Relaxed structures: MgO

Films of MgO with (10-10) faces were cut to different thicknesses. Each has the bulk's composition, and bare surfaces. The in-plane lattice was held at the bulk's, and all atoms relaxed.

The (10-10) surface of MgO (P63/mmc), 9.1 Å film, relaxed in PBE (VASP):
12
Lattice="3.517 0 0 0 4.2304 0 0 0 20.1069" pbc="T T F"
O 1.758 1.058 6.524
Mg 1.758 3.173 6.628
Mg 0 1.058 7.484
O 0 3.173 7.53
O 0 1.058 9.543
Mg 0 3.173 9.567
Mg 1.758 1.058 10.54
O 1.758 3.173 10.564
O 1.758 1.058 12.577
Mg 1.758 3.173 12.623
Mg 0 1.058 13.479
O 0 3.173 13.583

The (10-10) surface of MgO (P63/mmc), 12.2 Å film, relaxed in PBE (VASP):
16
Lattice="3.517 0 0 0 4.2304 0 0 0 23.1528" pbc="T T F"
O 1.758 1.058 6.522
Mg 1.758 3.173 6.625
Mg 0 1.058 7.484
O 0 3.173 7.528
O 0 1.058 9.544
Mg 0 3.173 9.562
Mg 1.758 1.058 10.554
O 1.758 3.173 10.564
O 1.758 1.058 12.589
Mg 1.758 3.173 12.599
Mg 0 1.058 13.591
O 0 3.173 13.609
O 0 1.058 15.625
Mg 0 3.173 15.669
Mg 1.758 1.058 16.528
O 1.758 3.173 16.63

The (10-10) surface of MgO (P63/mmc), 15.2 Å film, relaxed in PBE (VASP):
20
Lattice="3.517 0 0 0 4.2304 0 0 0 26.1986" pbc="T T F"
O 1.758 1.058 6.519
Mg 1.758 3.173 6.622
Mg 0 1.058 7.482
O 0 3.173 7.525
O 0 1.058 9.542
Mg 0 3.173 9.559
Mg 1.758 1.058 10.554
O 1.758 3.173 10.562
O 1.758 1.058 12.589
Mg 1.758 3.173 12.594
Mg 0 1.058 13.605
O 0 3.173 13.609
O 0 1.058 15.637
Mg 0 3.173 15.644
Mg 1.758 1.058 16.639
O 1.758 3.173 16.657
O 1.758 1.058 18.674
Mg 1.758 3.173 18.717
Mg 0 1.058 19.576
O 0 3.173 19.679

The (10-10) surface of MgO (P63/mmc), 18.3 Å film, relaxed in PBE (VASP):
24
Lattice="3.517 0 0 0 4.2304 0 0 0 29.2444" pbc="T T F"
O 1.758 1.058 6.52
Mg 1.758 3.173 6.623
Mg 0 1.058 7.483
O 0 3.173 7.526
O 0 1.058 9.542
Mg 0 3.173 9.56
Mg 1.758 1.058 10.554
O 1.758 3.173 10.561
O 1.758 1.058 12.589
Mg 1.758 3.173 12.592
Mg 0 1.058 13.606
O 0 3.173 13.607
O 0 1.058 15.637
Mg 0 3.173 15.639
Mg 1.758 1.058 16.652
O 1.758 3.173 16.655
O 1.758 1.058 18.683
Mg 1.758 3.173 18.69
Mg 0 1.058 19.685
O 0 3.173 19.702
O 0 1.058 21.719
Mg 0 3.173 21.762
Mg 1.758 1.058 22.621
O 1.758 3.173 22.724
